Relaxed structures: CoFe

Films of CoFe were cut with (001), (010) or (110) faces. Each has the bulk's composition, and bare surfaces. Indices refer to the conventional cell of the ordered crystal (Cmme). On the cubic axes of the simpler crystal in which Fe and Co aren't told apart, (001) is of the type {110}, (010) is of the type {110} and (110) is of the type {211}. The in-plane lattice was held at the bulk's, and all atoms relaxed.

CoFe (Cmme), spin-polarized, relaxed in WC (SIESTA):
{"group": "Cmme", "cell": {"a": 2.791, "b": 3.975, "c": 7.928}, "sites": [["Co", "4g", 0, 0.25, 0.6245], ["Fe", "4g", 0, 0.25, 0.1269]]}

The (001) surface of CoFe (Cmme), 7.9 Å film, spin-polarized, relaxed in PBEsol (VASP):
4
Lattice="2.4171 0 0 -0.8176 2.2746 0 0 0 18.8941" pbc="T T F"
Fe -0.009 1.706 6.537
Co 1.608 0.569 8.455
Co -0.009 1.706 10.439
Fe 1.608 0.569 12.357

The (001) surface of CoFe (Cmme), 7.9 Å film, spin-polarized, relaxed in WC (SIESTA):
4
Lattice="2.4287 -0.0015 0 -0.823 2.2851 0 0 0 18.8941" pbc="T T F"
Fe -0.01 1.713 6.532
Co 1.616 0.57 8.455
Co -0.01 1.713 10.439
Fe 1.616 0.57 12.362

The (010) surface of CoFe (Cmme), 7.9 Å film, spin-polarized, relaxed in WC (SIESTA):
16
Lattice="7.9268 0 0 0 2.7916 0 0 0 18.9315" pbc="T T F"
Fe 6.902 0 6.462
Fe 1.025 1.396 6.462
Co 2.994 0 6.58
Co 4.933 1.396 6.58
Fe 1 0 8.456
Co 4.97 0 8.472
Co 2.957 1.396 8.472
Fe 6.927 1.396 8.456
Co 2.957 0 10.46
Fe 6.927 0 10.476
Fe 1 1.396 10.476
Co 4.97 1.396 10.46
Co 4.933 0 12.351
Co 2.994 1.396 12.351
Fe 1.025 0 12.47
Fe 6.902 1.396 12.47

The (110) surface of CoFe (Cmme), 9.1 Å film, spin-polarized, relaxed in PBEsol (VASP):
16
Lattice="7.8956 0 0 0 2.4171 0 0 0 20.9611" pbc="T T F"
Fe 1.001 2.355 6.58
Co 4.863 2.402 6.817
Co 2.949 1.251 7.555
Fe 6.889 1.494 7.614
Fe 0.975 0.714 8.773
Co 4.906 0.961 8.923
Co 2.979 2.239 9.777
Fe 6.884 0.04 9.927
Fe 1.011 1.63 11.034
Co 4.916 1.849 11.184
Co 2.99 0.71 12.038
Fe 6.92 0.957 12.188
Fe 1.007 0.177 13.347
Co 4.947 0.42 13.406
Co 3.033 1.686 14.144
Fe 6.895 1.733 14.382

The (110) surface of CoFe (Cmme), 9.1 Å film, spin-polarized, relaxed in WC (SIESTA):
16
Lattice="7.9268 0 0 0 2.4287 0 0 0 20.9611" pbc="T T F"
Fe 1.01 2.388 6.559
Co 4.869 0.011 6.805
Co 2.948 1.31 7.55
Fe 6.911 1.517 7.593
Fe 0.976 0.725 8.761
Co 4.929 0.968 8.901
Co 2.992 2.282 9.788
Fe 6.909 0.044 9.928
Fe 1.018 1.635 11.033
Co 4.935 1.825 11.173
Co 2.997 0.711 12.06
Fe 6.951 0.953 12.2
Fe 1.016 0.162 13.369
Co 4.979 0.369 13.411
Co 3.058 1.668 14.156
Fe 6.917 1.72 14.402
